Crystal record: Li2NiTa2O7 (Cmcm)

The starting structure is that of Li2CaTa2O7 (Cmcm), with Ca replaced by Ni.

Method
VASP relaxed the atoms and the lattice in PBE+U, with PBE PAW potentials (Li_sv, O, Ni_pv, Ta_pv), a 520 eV cutoff, Gaussian smearing of 0.05 eV, U = 6.2 eV on Ni d and 5×5×4 k-points along the computed cell's own vectors. r2SCAN was run once at that geometry, with no U, from the same starting spins. The spins are collinear and spin–orbit coupling is left out, so no moment has an orbital part. An atom's moment is the part within a sphere round it, so the atoms' moments needn't add up to the cell's. In a test, such moments on V to Ni lay typically 0.2 to 0.4 μB from measured ordered moments. In a test, a search of spin orders like the one below ended with antiparallel spins for three in four known antiferromagnets, and with parallel ones for seven in eight ferromagnets.

Computing times, on virtual CPUs of a shared Intel Xeon server
Method | k-points | Work | Runs | Total CPU time
PBE+U (VASP) | 5×5×4 | 1 cell of 24 atoms, relaxed | 6 | 3.6 h
r2SCAN (VASP) | 5×5×4 | 1 cell of 24 atoms, fixed geometry | 1 | 2 h
A total includes any relaxation, mostly from another method's geometry, and further runs for band edges, spin states, other properties or references, whose cells and meshes can differ.

A machine-learned potential finds that the relaxed structure, once disturbed, distorts and gains about 34 meV per atom or more. The PBE+U formation energy is against the pure elements, each relaxed by the same method but with no U on Ni. It includes the fitted corrections of Wang et al. (2021) that the Materials Project uses: −0.687 eV for each O and −2.541 eV for each Ni. In a test on known compounds, such values lay typically 0.05 eV per atom from measured enthalpies, and over 0.18 in one case of ten. It doesn't show whether the crystal is stable against other compounds.

Structure
The crystal is orthorhombic (Cmcm). Its 24-atom cell in POSCAR format:
Li2NiTa2O7
1.0
9.1251 -2.6493 0
9.1251 2.6493 0
0 0 5.6374
Li O Ni Ta
4 14 2 4
Direct
0.7387 0.7387 0.5
0.7387 0.7387 0
0.2613 0.2613 0.5
0.2613 0.2613 0
0.4078 0.5922 0.25
0.5922 0.4078 0.75
0.9516 0.6349 0.25
0.6349 0.9516 0.75
0.0484 0.3651 0.75
0.3651 0.0484 0.25
0.3706 0.3706 0.5
0.3706 0.3706 0
0.6294 0.6294 0.5
0.6294 0.6294 0
0.9293 0.9293 0.5
0.9293 0.9293 0
0.0707 0.0707 0.5
0.0707 0.0707 0
0.8078 0.1922 0.25
0.1922 0.8078 0.75
0.1506 0.6332 0.25
0.6332 0.1506 0.75
0.8494 0.3668 0.75
0.3668 0.8494 0.25

Spin moments in μB, in the same order of atoms:
PBE+U: 0.00 0.00 0.00 0.00 0.00 0.00 0.00 0.00 0.00 0.00 0.00 0.00 0.00 0.00 0.00 0.00 0.00 0.00 1.80 −1.80 0.00 0.00 0.00 0.00
r2SCAN: 0.00 0.00 0.00 0.00 0.01 −0.01 0.00 0.00 0.00 0.00 0.00 0.00 0.00 0.00 0.00 0.00 0.00 0.00 1.66 −1.66 0.00 0.00 0.00 0.00

Results
Property | Method and value
Net spin moment of the 24-atom cell | PBE+U gives 0.00 μB, r2SCAN gives 0.01 μB
Formation energy | PBE+U gives −2.692 eV/atom
Volume | PBE+U gives 11.36 Å³ per atom

In PBE+U the state given has antiparallel spins that cancel, and a gap at the computed k-points. Its spins started with sizes of 3 μB on Ni. The crystal was first relaxed from a start with parallel spins, and one other pattern of signs was then tried at that geometry. That lay 9 meV per atom of Ni below the first state, so it was relaxed in its turn and is the one given. The first had parallel spins, with a net moment of 4.00 μB for this cell. So small a difference leaves the true order open. The relaxation kept the symmetry of the atoms and their starting spins. Any distortions of under 0.02 Å were then averaged out.